Relaxed structures from a DFT study of Si on O's site in Cu2O (Pn-3m)

They can include metastable forms and reference structures, such as a clean host or a free molecule. Learned potentials proposed many of the starting structures, and made any amorphous part.

A periodic cell (Cu80O39Si, charge -2), relaxed in r2SCAN:
120
Lattice="4.2466 8.4931 8.4931 8.4931 -4.2466 8.4931 4.2466 8.4931 -8.4931" pbc="T T T"
Si 5.028 9.512 -7.062
Cu 4.631 7.238 -6.754
Cu 4.465 8.747 -4.794
Cu 6.52 6.394 -4.233
Cu 6.379 10.705 -4.173
O 5.293 5.433 -3.267
O 5.234 9.591 -3.209
Cu 6.308 4.318 -2.202
Cu 8.478 6.371 -2.189
Cu 6.293 8.535 -2.163
Cu 2.121 4.177 -2.088
Cu 4.205 6.347 -2.105
Cu 8.492 10.729 -2.113
O 7.373 7.426 -1.161
O 3.16 3.115 -1.024
O 7.427 11.748 -1.016
Cu 1.98 1.806 -0.268
Cu 8.422 4.234 -0.073
Cu 6.323 6.377 -0.077
Cu 8.409 8.517 -0.121
Cu 6.272 2.131 -0.037
Cu 4.226 4.214 -0.028
Cu 10.635 6.356 0.017
Cu 6.361 10.632 -0.018
Cu 8.444 12.808 0.1
O 9.446 9.631 0.895
O 9.522 5.238 1.001
O 5.255 5.336 0.997
O 5.29 9.541 1.006
O 5.234 1.078 1.06
O 9.406 13.89 1.217
Cu 1.587 3.165 1.815
Cu 6.317 4.269 2.041
Cu 8.464 6.327 2.038
Cu 8.464 10.691 2.039
Cu 8.495 2.126 2.054
Cu 4.257 6.401 2.108
Cu 6.362 8.484 2.066
Cu 10.375 8.675 2.142
Cu 10.581 12.788 2.092
Cu 4.178 2.142 2.181
Cu 10.542 4.187 2.18
Cu 2.488 -0.004 2.386
Cu 12.045 6.57 2.374
O 11.698 11.665 3.046
O 7.411 3.213 3.061
O 7.449 7.432 3.116
O 11.648 3.091 3.182
O 3.102 3.297 3.165
O 7.447 11.691 3.197
O 3.596 -1.216 3.344
O 11.174 7.79 3.522
Cu 12.755 12.725 4.132
Cu 8.529 -0.022 4.219
Cu 6.382 2.2 4.187
Cu 8.496 4.186 4.181
Cu 4.178 4.34 4.18
Cu 6.37 6.398 4.183
Cu 4.269 8.523 4.21
Cu 8.422 8.541 4.227
Cu 6.385 10.607 4.225
Cu 10.571 10.71 4.167
Cu 8.496 12.776 4.247
Cu 4.493 0.024 4.334
Cu 10.653 2.046 4.251
Cu 10.354 6.434 4.433
Cu 12.549 8.636 4.38
O 5.315 5.333 5.24
O 9.508 9.636 5.249
O 13.782 13.827 5.211
O 9.583 0.991 5.323
O 5.324 9.558 5.287
O 13.789 9.593 5.324
O 5.4 1.215 5.381
O 9.494 5.14 5.393
Cu 6.356 4.266 6.309
Cu 4.186 6.34 6.275
Cu 8.463 10.646 6.346
Cu 12.676 10.656 6.344
Cu 14.777 12.709 6.259
Cu 8.498 -2.118 6.391
Cu 6.425 0.081 6.408
Cu 8.515 2.058 6.362
Cu 8.435 6.246 6.417
Cu 12.704 6.416 6.352
Cu 6.354 8.448 6.381
Cu 14.839 8.508 6.378
Cu 10.542 8.578 6.359
Cu 10.551 4.084 6.454
O 7.427 3.178 7.332
O 15.796 11.605 7.287
O 11.619 7.49 7.388
O 11.556 11.7 7.368
O 7.437 -1.019 7.46
O 11.62 3.053 7.528
O 7.391 7.334 7.456
Cu 4.335 8.558 8.046
Cu 6.355 2.14 8.387
Cu 8.488 4.194 8.424
Cu 10.629 6.337 8.412
Cu 14.796 10.581 8.423
Cu 12.708 4.19 8.488
Cu 6.305 6.291 8.547
Cu 8.396 8.451 8.544
Cu 12.703 8.497 8.473
Cu 8.523 -0.01 8.597
Cu 10.638 1.941 8.638
O 9.633 5.204 9.434
O 13.801 9.512 9.536
O 9.693 0.851 9.766
Cu 8.571 2.019 10.62
Cu 10.65 4.171 10.561
Cu 8.694 6.262 10.592
Cu 12.764 6.385 10.576
Cu 10.622 8.543 10.57
Cu 14.831 8.451 10.626
O 11.7 7.466 11.616
O 11.694 3.18 11.698
Cu 10.659 6.403 12.706
Cu 10.603 2.165 12.776

A periodic cell (Cu80O39Si, charge -2), relaxed in r2SCAN:
120
Lattice="4.2466 8.4931 8.4931 8.4931 -4.2466 8.4931 4.2466 8.4931 -8.4931" pbc="T T T"
Cu 4.536 8.969 -5.364
Cu 6.43 6.376 -4.343
Cu 6.296 10.56 -4.226
O 5.117 9.344 -3.444
O 5.395 5.375 -3.201
Cu 6.23 8.415 -2.332
Cu 8.497 6.375 -2.172
Cu 8.47 10.61 -2.173
Cu 2.209 4.29 -2.086
Cu 6.447 4.285 -2.144
Cu 4.288 6.32 -2.072
Cu 6.425 12.664 -2.124
O 7.35 7.457 -1.218
O 3.378 3.356 -1.042
O 7.494 11.659 -1.019
Cu 8.389 8.551 -0.181
Cu 10.605 6.419 -0.109
Cu 8.541 4.286 -0.011
Cu 6.391 6.444 -0.023
Cu 4.242 8.447 0.009
Cu 6.385 10.605 -0.004
Cu 8.531 12.764 0.036
Cu 2.571 2.088 0.126
Cu 4.399 4.379 0.066
O 9.403 9.679 0.856
O 5.347 1.128 1.037
Si 0.7 1.34 1.035
O 9.605 5.34 1.046
O 5.289 9.557 1.036
O 9.526 13.922 1.069
O 5.417 5.431 1.168
Cu 2.474 0.247 1.867
Cu 8.55 6.412 2.1
Cu 6.38 8.521 2.093
Cu 10.364 8.74 2.095
Cu 8.445 10.689 2.063
Cu 10.614 12.853 2.1
Cu 8.471 2.061 2.156
Cu 4.248 2.173 2.154
Cu 10.602 4.226 2.165
Cu 6.421 4.28 2.178
Cu 4.316 6.462 2.214
Cu 6.362 12.65 2.247
Cu 8.392 14.917 2.172
Cu 12.349 6.972 2.306
O 3.211 -1.084 3.041
O 7.496 7.508 3.139
O 11.67 11.754 3.143
O 7.464 3.181 3.204
O 3.176 3.202 3.303
O 11.645 3.227 3.337
O 7.488 11.647 3.301
O 11.219 7.918 3.481
Cu 4.226 -0.033 4.152
Cu 8.466 -0.006 4.212
Cu 6.341 2.121 4.202
Cu 6.453 6.462 4.231
Cu 12.764 12.773 4.219
Cu 10.619 2.123 4.348
Cu 8.564 4.212 4.256
Cu 4.291 4.272 4.284
Cu 8.461 8.589 4.291
Cu 12.627 8.693 4.348
Cu 10.613 10.723 4.264
Cu 8.554 12.781 4.28
Cu 10.466 6.504 4.359
Cu 6.342 10.665 4.366
O 5.246 1.059 5.226
O 9.556 0.966 5.321
O 5.433 5.338 5.265
O 13.912 9.544 5.325
O 9.582 9.618 5.341
O 13.843 13.791 5.307
O 9.609 5.235 5.368
O 5.195 9.739 5.444
Cu 6.358 -0.02 6.228
Cu 12.714 6.221 6.183
Cu 6.473 4.268 6.328
Cu 4.25 6.255 6.326
Cu 6.369 8.572 6.305
Cu 14.82 12.628 6.343
Cu 8.523 2.053 6.374
Cu 10.635 4.156 6.444
Cu 8.522 6.348 6.363
Cu 10.662 8.524 6.371
Cu 12.808 10.6 6.373
Cu 8.599 10.723 6.403
O 7.421 -1.08 7.231
Cu 8.827 -2.586 7.293
O 11.767 7.363 7.293
O 7.456 7.473 7.348
O 15.712 11.351 7.313
O 7.509 3.194 7.395
O 11.75 11.7 7.41
O 11.677 3.074 7.505
Cu 6.345 2.195 8.391
Cu 10.697 6.347 8.397
Cu 8.515 8.556 8.436
Cu 8.436 -0.181 8.544
Cu 8.587 4.22 8.468
Cu 6.325 6.5 8.458
Cu 12.742 8.373 8.48
Cu 14.735 10.391 8.515
Cu 10.699 10.635 8.477
Cu 10.562 2.063 8.567
Cu 16.764 12.338 8.558
O 9.655 5.303 9.5
O 9.487 0.999 9.595
O 13.728 9.383 9.665
Cu 8.551 6.351 10.528
Cu 8.492 2.179 10.59
Cu 10.681 4.274 10.636
Cu 12.728 6.366 10.603
Cu 10.634 8.519 10.556
Cu 10.566 -0.015 10.716
O 11.647 7.438 11.633
O 11.739 3.272 11.758
Cu 10.572 6.379 12.682
Cu 10.713 2.126 12.757
Cu 12.729 4.385 12.845

A periodic cell (Cu36O17Si, charge -2), relaxed in r2SCAN:
54
Lattice="0 -4.2466 -8.4931 -8.4931 0 4.2466 -4.2466 8.4931 0" pbc="T T T"
O -3.58 1.22 -7.369
Cu -4.029 3.068 -6.815
Cu -4.184 -2.16 -6.319
Cu -6.356 -0.129 -6.28
Cu -2.467 0.272 -6.287
Cu -6.399 4.138 -6.15
O -5.267 -1.149 -5.233
O -9.535 2.975 -5.153
O -1.374 -0.591 -5.106
O -5.222 3.161 -5.13
Cu -3.98 4.823 -5.118
Cu -2.143 -2.033 -4.238
Cu -8.6 -0.064 -4.241
Cu -4.274 0.022 -4.212
Cu -10.819 2.045 -4.21
Cu -6.292 2.06 -4.184
Cu -8.403 4.089 -4.176
Cu -5.907 -2.421 -3.983
O -3.195 1.222 -3.299
O -7.385 0.904 -3.232
O -7.293 5.231 -3.205
Si -7.824 -3.195 -3.146
Cu -2.265 0 -2.292
Cu -4.311 6.207 -2.31
Cu -10.253 4.38 -2.202
Cu -8.806 -1.562 -2.077
Cu -6.34 -0.14 -2.107
Cu -8.285 2.056 -2.124
Cu -4.242 2.085 -2.093
Cu -6.345 4.131 -2.084
Cu -8.378 6.301 -2.111
O -5.604 7.157 -1.427
O -9.306 3.148 -1.076
O -5.185 -1.094 -1.013
O -5.314 3.061 -0.994
Cu -0.265 -0.099 -0.497
Cu -6.444 6.221 -0.101
Cu -10.455 2.207 0.002
Cu -10.525 6.316 0.011
Cu -4.198 -0.037 0.111
Cu -8.478 0.16 0.074
Cu -1.982 1.976 0.079
Cu -8.356 4.206 0.066
Cu -4.387 4.238 0.056
Cu -6.291 2.025 0.152
O -11.689 5.202 0.917
O -7.314 0.974 1.237
O -3.116 0.977 1.181
O -7.34 5.259 1.175
Cu -10.675 4.173 2.012
Cu -8.533 2.022 2.181
Cu -8.431 6.26 2.248
Cu -6.328 -0.177 2.282
O -9.654 3.159 3.128

A periodic cell (Cu36O17Si), relaxed in r2SCAN:
54
Lattice="0 -4.2466 -8.4931 -8.4931 0 4.2466 -4.2466 8.4931 0" pbc="T T T"
O -3.245 0.895 -7.466
O -2.984 -3.019 -7.254
Cu -2.141 -0.13 -6.386
Cu -4.28 1.998 -6.385
Cu -4.28 -2.085 -6.33
Cu -6.24 4.259 -6.3
O -0.988 -1.153 -5.37
O -5.518 -1.109 -5.386
O -9.568 3.119 -5.284
O -5.29 3.07 -5.262
Cu -6.981 -1.924 -4.442
Cu -8.675 0.032 -4.436
Cu -2.117 -2.151 -4.305
Cu -4.404 -0.135 -4.257
Cu -10.681 2.015 -4.274
Cu -4.262 4.292 -4.321
Cu -6.395 2.015 -4.244
Cu -2.099 1.835 -4.133
Cu -8.668 4.274 -4.139
Cu -12.279 4.353 -3.801
O -7.498 0.911 -3.281
O -7.481 5.356 -3.212
O -3.254 0.805 -3.139
Cu -8.585 -1.896 -2.666
Si -10.801 5.591 -2.449
Cu -6.374 -0.185 -2.193
Cu -4.292 1.986 -2.171
Cu -6.443 4.222 -2.21
Cu -10.705 3.417 -2.141
Cu -4.232 6.602 -2.065
Cu -4.155 -2.015 -2.05
Cu -2.053 -0.001 -1.963
Cu -8.408 1.919 -2.04
O -5.376 3.119 -1.196
O -5.097 -0.835 -0.913
O -9.398 2.867 -0.821
O -5.047 7.719 -0.831
Cu -2.133 2.228 -0.06
Cu -4.34 4.17 -0.091
Cu -10.611 6.559 -0.052
Cu -8.468 -0.043 -0.02
Cu -6.375 2.084 -0.027
Cu -8.418 4.197 0
Cu -6.23 6.572 0.007
Cu -4.059 0.213 0.146
O -11.838 5.549 0.929
O -7.399 5.451 0.907
O -7.427 1.05 1.091
Cu -10.815 4.418 1.947
Cu -8.574 2.179 2.019
Cu -6.432 4.292 1.989
Cu -8.458 6.417 2.075
Cu -6.344 0.005 2.163
O -9.771 3.276 2.921

A periodic cell (Cu36O17Si, charge +2), relaxed in r2SCAN:
54
Lattice="0 -4.2466 -8.4931 -8.4931 0 4.2466 -4.2466 8.4931 0" pbc="T T T"
O -3.098 1.085 -7.54
Cu -4.148 2.16 -6.48
Cu -4.239 -2.09 -6.388
Cu -6.286 4.19 -6.423
Cu -2.242 0.109 -6.232
Cu -0.737 -2.256 -6.064
O -9.374 2.991 -5.541
O -5.336 -1.066 -5.304
O -5.253 3.112 -5.35
O -1.378 -0.852 -4.929
Cu -6.137 -2.658 -4.567
Cu -10.478 2.073 -4.374
Cu -8.448 4.089 -4.367
Cu -2.214 2.118 -4.26
Cu -4.287 4.269 -4.28
Cu -8.367 -0.04 -4.209
Cu -4.272 -0.018 -4.199
Cu -6.343 2.124 -4.238
Cu -8.233 -3.879 -4.058
Cu -2.383 -2.029 -3.953
O -3.15 0.992 -3.111
O -7.43 1.129 -3.127
O -7.69 5.226 -3.111
Si -7.253 -2.249 -2.655
Cu -10.503 4.159 -2.697
Cu -4.65 -2.196 -2.149
Cu -6.352 0.042 -2.089
Cu -4.232 2.104 -2.141
Cu -8.608 2.159 -2.123
Cu -6.485 4.236 -2.125
Cu -1.99 0.074 -1.987
Cu -4.175 6.468 -2.049
O -9.782 3.237 -1.165
O -5.292 3.223 -1.147
O -5.324 -0.97 -0.921
O -5.056 7.637 -0.898
Cu -8.547 4.188 -0.166
Cu -3.925 -0.1 -0.077
Cu -4.214 4.306 -0.107
Cu -6.186 6.435 -0.063
Cu -6.293 2.156 -0.031
Cu -10.683 6.351 0.003
Cu -1.953 2.121 0.073
Cu -8.571 0.097 0.199
O -7.279 5.179 0.763
O -7.287 1.081 1.089
O -3.105 1.094 1.095
O -11.736 5.293 1.094
Cu -8.323 6.205 1.867
Cu -6.24 -0.106 2.031
Cu -6.285 4.187 1.97
Cu -10.611 4.21 2.115
Cu -8.358 2.107 2.2
O -9.463 3.209 3.184

A periodic cell (Cu36O17Si, charge +2), relaxed in r2SCAN:
54
Lattice="0 -4.2466 -8.4931 -8.4931 0 4.2466 -4.2466 8.4931 0" pbc="T T T"
O -3.057 1.066 -7.361
Cu -6.321 4.318 -6.463
Cu -4.262 -2.151 -6.438
Cu -2.007 -0.103 -6.384
Cu -6.283 0.034 -6.395
Cu -4.129 2.175 -6.36
O -0.934 -1.274 -5.435
O -5.368 -1.174 -5.35
O -5.252 3.265 -5.388
O -9.576 3.231 -5.322
Cu -6.806 -1.963 -4.387
Cu -8.52 -0.002 -4.383
Cu -6.317 2.173 -4.359
Cu -2.099 -2.168 -4.302
Cu -4.348 -0.082 -4.288
Cu -4.266 4.322 -4.254
Cu -8.586 4.336 -4.235
Cu -2.013 1.831 -4.113
Cu -10.617 2.287 -4.13
O -7.395 1.048 -3.384
O -3.347 0.979 -3.181
O -7.46 5.339 -3.182
Si -10.957 4.71 -3.037
Cu -8.441 -2.136 -2.599
Cu -6.453 -0.122 -2.3
Cu -8.68 6.278 -2.159
Cu -2.229 0.021 -2.075
Cu -8.294 1.93 -2.054
Cu -4.306 2.139 -2.121
Cu -6.367 4.304 -2.107
Cu -4.37 6.512 -2.109
O -5.425 -1.078 -1.1
O -5.269 3.272 -1.034
Cu -10.454 4.12 -1.039
O -5.283 7.634 -0.989
O -9.142 2.765 -0.669
Cu -8.47 -0.117 -0.081
Cu -4.266 -0.024 -0.116
Cu -2.14 2.149 -0.071
Cu -6.309 2.125 -0.007
Cu -4.173 4.314 0.037
Cu -10.761 6.404 -0.023
Cu -6.317 6.524 0.037
Cu -8.197 4.111 0.169
O -7.439 1.025 0.979
O -3.206 1.058 0.966
O -11.806 5.414 1.124
O -7.329 5.436 1.103
Cu -8.499 2.141 2.027
Cu -6.425 0.024 2.117
Cu -10.702 4.304 2.065
Cu -8.434 6.471 2.149
O -9.619 3.214 3.051
Cu -8.484 0.513 4.055

A periodic cell (Cu80O39Si, charge +2), relaxed in r2SCAN:
120
Lattice="4.2466 8.4931 8.4931 8.4931 -4.2466 8.4931 4.2466 8.4931 -8.4931" pbc="T T T"
Si 5.4 8.737 -6.837
Cu 6.446 10.527 -4.422
Cu 6.588 6.246 -4.103
O 5.326 9.507 -3.377
O 5.225 5.367 -3.25
Cu 6.295 4.285 -2.2
Cu 4.166 6.411 -2.182
Cu 6.347 8.509 -2.203
Cu 8.499 6.358 -2.079
Cu 8.49 10.802 -2.065
Cu 2.085 4.121 -1.997
O 7.405 7.487 -1.089
O 7.391 11.783 -0.976
O 2.963 2.951 -0.849
Cu 8.382 4.293 -0.103
Cu 12.483 4.661 -0.119
Cu 6.297 6.393 -0.096
Cu 10.472 6.434 -0.084
Cu 4.118 4.115 0.003
Cu 8.453 8.54 0
Cu 6.339 10.627 -0.011
Cu 10.582 10.671 -0.009
Cu 1.57 1.992 0.05
Cu 8.502 12.811 0.08
O 5.24 5.265 0.91
O 9.397 5.384 0.983
O 5.287 9.51 0.998
O 5.537 1.03 1.112
O 9.567 9.565 1.06
O 9.578 13.869 1.148
Cu 12.486 6.313 1.652
Cu 2.118 4.164 2.038
Cu 6.366 4.285 1.994
Cu 10.473 4.31 2.014
Cu 4.241 6.325 2.041
Cu 4.404 2.102 2.092
Cu 8.525 2.152 2.072
Cu 8.414 6.447 2.123
Cu 6.365 8.515 2.109
Cu 10.643 8.489 2.102
Cu 8.508 10.611 2.14
Cu 6.37 12.716 2.141
Cu 8.455 14.998 2.073
Cu 10.643 12.756 2.158
Cu 3.147 -0.068 2.348
O 3.26 3.16 3.076
O 11.513 3.229 3.093
O 7.509 3.313 3.071
O 11.748 7.356 3.055
O 7.435 7.53 3.239
O 7.406 11.631 3.206
O 11.714 11.657 3.175
O 3.751 -1.394 3.59
Cu 12.697 4.309 4.008
Cu 12.766 8.433 4.145
Cu 6.473 2.321 4.215
Cu 4.232 4.286 4.17
Cu 8.5 4.39 4.189
Cu 6.362 6.428 4.245
Cu 10.615 6.435 4.177
Cu 4.266 8.454 4.245
Cu 8.443 12.742 4.224
Cu 8.601 -0.025 4.335
Cu 10.617 2.129 4.272
Cu 8.502 8.588 4.3
Cu 6.356 10.58 4.301
Cu 10.612 10.65 4.26
Cu 12.803 12.668 4.281
Cu 4.554 -0.013 4.488
O 13.79 9.508 5.229
O 5.388 1.37 5.348
O 5.276 5.35 5.263
O 9.53 5.447 5.289
O 9.644 1.05 5.408
O 5.28 9.516 5.362
O 9.529 9.665 5.383
O 13.831 13.748 5.384
Cu 12.789 6.365 6.193
Cu 6.349 4.307 6.333
Cu 10.571 4.313 6.303
Cu 12.738 10.62 6.261
Cu 8.425 -2.129 6.361
Cu 6.389 0.219 6.38
Cu 8.501 2.136 6.377
Cu 4.241 6.395 6.362
Cu 8.474 6.467 6.413
Cu 10.623 8.546 6.36
Cu 14.835 8.517 6.37
Cu 14.872 12.651 6.412
Cu 6.335 8.547 6.518
Cu 8.378 10.58 6.504
O 11.753 7.427 7.297
O 11.643 11.69 7.291
O 7.328 -1.017 7.357
O 7.389 3.219 7.387
O 11.586 3.203 7.369
O 15.965 11.657 7.505
O 7.467 7.519 7.551
Cu 10.574 2.088 8.442
Cu 8.514 4.246 8.406
Cu 12.718 4.213 8.417
Cu 10.723 6.349 8.375
Cu 12.776 8.456 8.434
Cu 10.672 10.62 8.424
Cu 8.44 -0.04 8.463
Cu 14.848 10.571 8.481
Cu 6.38 6.512 8.643
Cu 8.637 8.501 8.586
O 9.681 5.239 9.413
O 9.528 1.004 9.517
O 13.799 9.508 9.552
Cu 10.694 4.169 10.528
Cu 8.488 2.076 10.594
Cu 12.788 6.314 10.638
Cu 8.816 6.175 10.73
Cu 10.819 8.452 10.688
O 11.725 3.138 11.652
O 11.803 7.361 11.791
Cu 10.645 2.078 12.7
Cu 10.704 6.297 12.832

A periodic cell (Cu36O17Si, charge -1, atomic moments summing to 0.9 μB), relaxed in r2SCAN:
54
Lattice="0 -4.2466 -8.4931 -8.4931 0 4.2466 -4.2466 8.4931 0" pbc="T T T"
Cu -4.111 3.924 -8.378
Cu -1.254 -2.274 -7.945
O -3.159 1.005 -7.527
Cu -3.937 -2.073 -6.692
Cu -4.269 2.087 -6.457
Cu -6.361 4.167 -6.49
Cu -2.123 0.043 -6.33
O -4.851 -0.858 -5.677
O -5.373 3.112 -5.34
O -1.318 -0.764 -4.864
Cu -5.836 -1.824 -4.394
Cu -8.744 0.046 -4.436
Cu -10.663 2.086 -4.422
Cu -8.637 4.194 -4.407
Cu -4.083 0.156 -4.349
Cu -6.471 2.046 -4.327
Cu -4.307 4.227 -4.308
Cu -2.268 -2.091 -4.035
O -7.581 0.994 -3.32
Si -7.472 -2.696 -3.233
O -7.632 5.189 -3.232
O -3.116 1.12 -3.124
Cu -10.9 3.873 -2.435
Cu -6.502 -0.171 -2.319
Cu -4.365 -2.126 -2.179
Cu -8.571 2.099 -2.236
Cu -4.266 2.175 -2.202
Cu -6.518 4.182 -2.182
Cu -2.17 -0.071 -2.088
Cu -4.279 6.294 -2.146
Cu -8.574 -1.799 -1.58
O -9.636 3.191 -1.202
O -5.352 3.2 -1.166
O -5.349 -1.002 -1.088
O -5.35 7.33 -1.069
Cu -8.568 4.249 -0.158
Cu -4.183 0.004 -0.109
Cu -4.249 4.252 -0.127
Cu -10.693 6.414 -0.068
Cu -10.657 2.184 -0.046
Cu -6.39 2.232 -0.006
Cu -6.44 6.269 -0.046
Cu -8.578 0.274 0.244
O -2.968 1.018 0.792
O -7.492 5.179 1.004
O -11.704 5.288 0.99
O -7.485 1.391 1.172
Cu -6.2 4.273 1.942
Cu -6.419 0.126 1.989
Cu -10.682 4.14 2.033
Cu -8.578 6.269 1.997
O -9.652 7.412 2.941
Cu -7.979 1.973 2.999
O -9.681 3.038 3.069

A periodic cell (Cu80O39Si, charge -1, atomic moments summing to 0.9 μB), relaxed in r2SCAN:
120
Lattice="4.2466 8.4931 8.4931 8.4931 -4.2466 8.4931 4.2466 8.4931 -8.4931" pbc="T T T"
Cu 6.446 6.443 -4.298
Cu 6.339 10.71 -4.253
O 5.401 5.358 -3.253
O 5.264 9.597 -3.232
Cu 2.236 4.365 -2.232
Cu 4.334 6.395 -2.156
Cu 8.493 6.391 -2.167
Cu 6.342 8.528 -2.196
Cu 6.469 4.326 -2.144
Cu 8.496 10.575 -2.115
Cu 6.447 12.777 -2.08
O 3.603 3.578 -1.308
O 7.417 7.472 -1.143
O 7.439 11.63 -1.047
Cu 2.654 2.511 -0.072
Cu 6.394 2.163 0.02
Cu 8.604 4.321 -0.014
Cu 4.489 4.494 -0.009
Cu 6.434 6.462 0.036
Cu 8.475 8.492 -0.045
Cu 10.608 10.547 -0.009
Cu 6.361 10.589 0.018
Cu 8.546 12.635 0.027
Cu 4.25 8.482 0.054
Cu 8.684 16.642 0.193
Cu 11.502 6.159 0.6
O 5.244 1.116 1.007
O 9.713 5.386 0.975
Si 1.066 1.545 1.063
O 9.563 9.474 1.056
O 5.302 9.561 1.112
O 9.613 13.716 1.059
O 5.42 5.476 1.218
Cu 1.908 -0.372 1.876
Cu 8.526 2.055 2.097
Cu 4.215 2.226 2.076
Cu 10.587 4.215 2.113
Cu 8.604 6.367 2.052
Cu 6.415 8.485 2.108
Cu 8.517 10.55 2.127
Cu 10.665 12.668 2.14
Cu 8.509 14.806 2.112
Cu 6.415 4.278 2.176
Cu 4.319 6.521 2.238
Cu 6.444 12.68 2.165
Cu 10.545 8.515 2.281
Cu 12.682 6.686 2.699
O 3.209 -0.959 3.12
O 7.424 3.095 3.136
O 7.502 7.392 3.115
O 11.649 3.128 3.181
O 3.212 3.283 3.22
O 7.5 11.615 3.23
O 11.744 11.657 3.237
O 11.408 7.679 3.672
Cu 4.261 0.041 4.234
Cu 8.424 -0.005 4.178
Cu 6.358 2.077 4.231
Cu 10.574 2.07 4.221
Cu 8.485 4.119 4.233
Cu 12.679 4.258 4.224
Cu 6.442 6.396 4.235
Cu 8.596 12.74 4.204
Cu 4.283 4.333 4.263
Cu 8.481 8.461 4.251
Cu 10.656 10.607 4.296
Cu 6.348 10.679 4.328
Cu 12.784 12.75 4.29
Cu 10.495 6.335 4.499
Cu 12.701 8.671 4.497
O 5.339 1.032 5.341
O 9.483 1.014 5.265
O 5.377 5.362 5.321
O 9.583 9.486 5.308
O 9.479 5.112 5.411
O 13.93 9.678 5.397
O 13.858 13.799 5.355
O 5.209 9.788 5.451
Cu 6.334 8.588 6.308
Cu 8.686 10.738 6.275
Cu 6.363 -0.12 6.375
Cu 8.44 2.047 6.373
Cu 10.621 4.116 6.445
Cu 6.387 4.259 6.386
Cu 8.44 6.301 6.367
Cu 12.725 6.331 6.426
Cu 4.28 6.38 6.385
Cu 12.81 10.703 6.448
Cu 14.885 12.696 6.404
Cu 10.595 8.465 6.459
Cu 9.03 -2.315 7.283
O 7.394 7.458 7.335
O 7.351 -1.226 7.414
O 7.403 3.141 7.428
O 11.746 3.109 7.489
O 11.669 7.391 7.501
O 15.936 11.632 7.464
O 11.71 11.751 7.491
Cu 8.318 0.026 8.379
Cu 6.373 6.344 8.438
Cu 8.439 8.552 8.403
Cu 10.59 2.087 8.499
Cu 8.458 4.196 8.498
Cu 10.581 6.333 8.532
Cu 12.756 8.442 8.539
Cu 14.888 10.551 8.505
O 9.461 1.022 9.478
O 9.496 5.27 9.564
O 13.865 9.469 9.581
Cu 10.517 -0.115 10.533
Cu 8.506 2.112 10.601
Cu 8.479 6.393 10.605
Cu 12.709 6.384 10.633
Cu 10.53 8.526 10.559
Cu 10.608 4.294 10.658
O 11.586 7.454 11.618
O 11.736 3.343 11.752
Cu 10.584 6.388 12.729
Cu 10.717 2.244 12.808
Cu 12.722 4.44 12.864

A periodic cell (Cu36O17Si, charge +1, atomic moments summing to 0.9 μB), relaxed in r2SCAN:
54
Lattice="0 -4.2466 -8.4931 -8.4931 0 4.2466 -4.2466 8.4931 0" pbc="T T T"
O -3.196 1.119 -7.315
O -3.052 -3.047 -7.242
Cu -2.071 -0.004 -6.363
Cu -4.291 -2.16 -6.176
Cu -6.361 -0.152 -6.172
Cu -4.275 2.164 -6.226
Cu -6.265 4.292 -6.23
O -0.993 -1.152 -5.404
O -9.596 3.16 -5.328
O -5.417 3.1 -5.08
O -5.522 -1.353 -5.044
Cu -2.107 -2.153 -4.296
Cu -4.147 4.269 -4.298
Cu -8.475 -0.172 -4.194
Cu -4.393 -0.113 -4.239
Cu -10.717 2.236 -4.177
Cu -8.57 4.223 -4.221
Cu -6.795 -2.58 -4.135
Cu -6.496 2.012 -4.083
O -3.253 1.138 -3.451
O -7.445 5.275 -3.211
O -7.518 0.894 -3.038
Si -12.387 4.444 -2.955
Cu -2.281 -0.056 -2.443
Cu -4.194 2.178 -2.25
Cu -4.343 6.263 -2.303
Cu -4.151 -2.08 -2.102
Cu -8.493 2.133 -2.075
Cu -6.319 4.249 -2.145
Cu -6.281 -0.003 -2.008
Cu -7.938 -2.031 -1.903
Cu -10.423 4.81 -1.874
O -5.603 7.25 -1.399
O -5.165 3.24 -1.098
O -9.452 3.353 -1.088
O -5.058 -0.921 -0.971
Cu -8.49 0.01 -0.118
Cu -10.563 2.232 -0.119
Cu -6.412 6.263 -0.072
Cu -6.253 2.19 -0.047
Cu -4.179 4.319 0.023
Cu -2.017 2.134 0.054
Cu -8.337 4.271 0.074
Cu -10.395 6.5 0.083
Cu -4.065 0.12 0.165
O -7.366 1.077 0.907
O -11.532 5.364 1.01
O -7.272 5.275 1.226
Cu -8.423 2.122 2.007
Cu -6.348 0.033 2.061
Cu -10.548 4.25 2.086
Cu -8.424 6.348 2.199
O -9.517 3.128 3.109
Cu -8.504 0.028 3.389
